Relaxed structures: LaSi2TaO8

One point defect at a time was put into LaSi2TaO8: O vacancy (site 1 of 2); Si vacancy (site 1 of 2). The perfect cell has 36 atoms. Its lattice was held, and the atoms relaxed.

A neutral O vacancy (site 1 of 2) in LaSi2TaO8 (I-4m2), 36-atom cell, relaxed in PBEsol (VASP):
35
Lattice="0 6.8637 0 6.8637 0 0 3.4318 3.4318 -8.9812" pbc="T T T"
O 5.728 3.508 -8.689
O 8 3.508 -8.689
O 5.485 6.899 -8.027
O 8.242 6.899 -8.027
Si 6.864 3.488 -7.505
Ta 3.432 6.883 -7.478
O 3.432 4.816 -6.919
O 3.432 8.963 -6.938
O 6.864 4.62 -6.332
O 6.864 9.198 -6.343
Si 3.432 3.451 -5.976
La 6.864 6.914 -6.01
O 2.282 6.905 -5.625
O 4.582 6.905 -5.625
O 2.07 3.429 -5.019
O 4.793 3.429 -5.019
Ta 6.864 3.46 -4.495
Si 3.432 6.858 -4.47
O 6.864 5.482 -3.976
O 6.864 8.216 -3.93
O 3.432 5.641 -3.382
O 3.432 7.942 -3.214
La 3.432 3.374 -2.965
Si 6.864 6.834 -3.005
O 1.148 3.444 -2.653
O 5.715 3.444 -2.653
O 1.358 6.792 -2.051
O 5.506 6.792 -2.051
Si 6.864 3.442 -1.488
Ta 3.432 6.687 -1.511
O 3.432 4.823 -0.955
O 6.864 2.291 -0.333
O 6.864 4.59 -0.328
La 0 0.01 0.001
Si 3.432 3.315 -0.049

A neutral Si vacancy (site 1 of 2) in LaSi2TaO8 (I-4m2), 36-atom cell, relaxed in PBEsol (VASP):
{"group": "C2", "cell": {"a": 9.707, "b": 9.707, "c": 10.209, "beta": 118.39}, "sites": [["La", "2a", 0, 0.645, 0], ["La", "4c", 0.1388, 0.1947, 0.3396], ["O", "4c", 0.0037, 0.9927, 0.692], ["O", "4c", 0.0063, 0.5612, 0.2221], ["O", "4c", 0.0326, 0.3592, 0.6419], ["O", "4c", 0.057, 0.2683, 0.9016], ["O", "4c", 0.1215, 0.7564, 0.4442], ["O", "4c", 0.1267, 0.8308, 0.954], ["O", "4c", 0.1373, 0.4633, 0.6421], ["O", "4c", 0.1445, 0.073, 0.1222], ["O", "4c", 0.1834, 0.8266, 0.7048], ["O", "4c", 0.185, 0.0638, 0.5626], ["O", "4c", 0.1964, 0.7554, 0.2184], ["O", "4c", 0.2129, 0.5063, 0.0464], ["Si", "2a", 0, 0.1699, 0], ["Si", "4c", 0.1506, 0.9114, 0.8265], ["Si", "4c", 0.1571, 0.6576, 0.3288], ["Ta", "2b", 0, 0.9083, 0.5], ["Ta", "4c", 0.1936, 0.4158, 0.8495]]}
